Relaxed structures: Zn2BiNbN4

Biaxial strain was applied to Zn2BiNbN4 in the (010) plane. Positive strain is tensile. Indices refer to the conventional cell of the ordered crystal (Pm). The atoms and the rest of the lattice relaxed, so that the only stress is the imposed one.

Zn2BiNbN4 (Pm), -1.5% biaxial strain in the (010) plane, relaxed in PBEsol (VASP):
{"group": "Pm", "cell": {"a": 5.25, "b": 3.212, "c": 6.095, "beta": 91.21}, "sites": [["Bi", "1a", 0.7952, 0, 0.9671], ["N", "1a", 0.5393, 0, 0.3596], ["N", "1a", 0.9694, 0, 0.6314], ["N", "1b", 0.005, 0.5, 0.2266], ["N", "1b", 0.4864, 0.5, 0.8495], ["Nb", "1b", 0.8047, 0.5, 0.4668], ["Zn", "1a", 0.3422, 0, 0.6572], ["Zn", "1b", 0.3632, 0.5, 0.1752]]}

Zn2BiNbN4 (Pm), -0.75% biaxial strain in the (010) plane, relaxed in PBEsol (VASP):
{"group": "Pm", "cell": {"a": 5.29, "b": 3.196, "c": 6.142, "beta": 91.21}, "sites": [["Bi", "1a", 0.7931, 0, 0.963], ["N", "1a", 0.5404, 0, 0.3626], ["N", "1a", 0.9695, 0, 0.6307], ["N", "1b", 0.0061, 0.5, 0.2256], ["N", "1b", 0.4844, 0.5, 0.8528], ["Nb", "1b", 0.8072, 0.5, 0.4631], ["Zn", "1a", 0.3412, 0, 0.6578], ["Zn", "1b", 0.3635, 0.5, 0.1777]]}

Zn2BiNbN4 (Pm), +0.75% biaxial strain in the (010) plane, relaxed in PBEsol (VASP):
{"group": "Pm", "cell": {"a": 5.37, "b": 3.167, "c": 6.235, "beta": 91.21}, "sites": [["Bi", "1a", 0.7898, 0, 0.9555], ["N", "1a", 0.5424, 0, 0.368], ["N", "1a", 0.9694, 0, 0.6292], ["N", "1b", 0.0083, 0.5, 0.2244], ["N", "1b", 0.4817, 0.5, 0.8584], ["Nb", "1b", 0.8111, 0.5, 0.4568], ["Zn", "1a", 0.339, 0, 0.6588], ["Zn", "1b", 0.3638, 0.5, 0.1822]]}

Zn2BiNbN4 (Pm), +1.5% biaxial strain in the (010) plane, relaxed in PBEsol (VASP) (doubtful):
{"group": "Pm", "cell": {"a": 5.409, "b": 3.155, "c": 6.281, "beta": 91.21}, "sites": [["Bi", "1a", 0.7883, 0, 0.9522], ["N", "1a", 0.5433, 0, 0.3703], ["N", "1a", 0.9692, 0, 0.6284], ["N", "1b", 0.0093, 0.5, 0.2242], ["N", "1b", 0.4809, 0.5, 0.8607], ["Nb", "1b", 0.8127, 0.5, 0.4541], ["Zn", "1a", 0.3378, 0, 0.6592], ["Zn", "1b", 0.364, 0.5, 0.1843]]}

Zn2BiNbN4 (Pm), +1.5% biaxial strain in the (010) plane, other dimensions held, relaxed in PBEsol (VASP):
{"group": "Pm", "cell": {"a": 5.409, "b": 3.181, "c": 6.281, "beta": 91.21}, "sites": [["Bi", "1a", 0.7875, 0, 0.9526], ["N", "1a", 0.5437, 0, 0.37], ["N", "1a", 0.9688, 0, 0.6282], ["N", "1b", 0.0091, 0.5, 0.225], ["N", "1b", 0.4819, 0.5, 0.8602], ["Nb", "1b", 0.8126, 0.5, 0.4548], ["Zn", "1a", 0.3378, 0, 0.6584], ["Zn", "1b", 0.3641, 0.5, 0.1841]]}
